Trigonal CdSiSb2 from first principles

This crystal was modelled from CdSiBi2 (P3m1; itself made from GaN by substitution) by replacing Bi by Sb.

How was it computed?
LDA: plane-wave DFT (VASP), gave the structure
PET-MAD-S 1.6: machine-learned potential, relaxed for itself

Computing times, on virtual CPUs of a shared server
Method | k-points | One run
LDA (VASP) | 9×9×5 | 33 s on 1 CPU
r2SCAN (VASP) | 9×9×5 | 2.5 min on 1 CPU
PET-MAD-S 1.6 | n/a | under 1 s on 1 CPU
One run is the wall time to compute the 4-atom cell from scratch, at fixed geometry with those k-points, plus any analysis of its bands, orbitals and charges, which differs between methods.

The density of states is a broadened average over interpolated bands, and can be 20% or more from the value at the Fermi level itself. The Fermi velocity is from interpolated bands, which at times puts it 10 to 20% too low.

What does the calculation predict?
Property | LDA | PET-MAD-S 1.6
Formation energy (eV/atom) | 0.218 | 0.133
Volume per atom (Å³) | 29.64 | 31.10
Bulk modulus (GPa) | n/a | 44
Density of states at E_F (states/eV per atom) | 0.43 | n/a
Highest phonon at Γ (cm⁻¹) | n/a | 351
Mean Fermi velocity (10⁵ m/s) | 4.3 | n/a

It has no band gap in LDA.

What is known of its stability?
At 0 K, local-orbital LDA in the program CP2K finds no imaginary vibration at the zone centre, though PET-MAD-S 1.6 finds a vibration that is very soft or unstable. In LDA it is unstable against its elements.

Where are the atoms?
data_CdSiSb2
_symmetry_space_group_name_H-M 'P3m1'
_symmetry_Int_Tables_number 156
_cell_length_a 4.343
_cell_length_b 4.343
_cell_length_c 7.259
_cell_angle_alpha 90
_cell_angle_beta 90
_cell_angle_gamma 120
loop_
_atom_site_label
_atom_site_fract_x
_atom_site_fract_y
_atom_site_fract_z
Si1 0 0 0.0141
Cd1 0.3333 0.6667 0.4949
Sb1 0.3333 0.6667 0.8781
Sb2 0 0 0.3628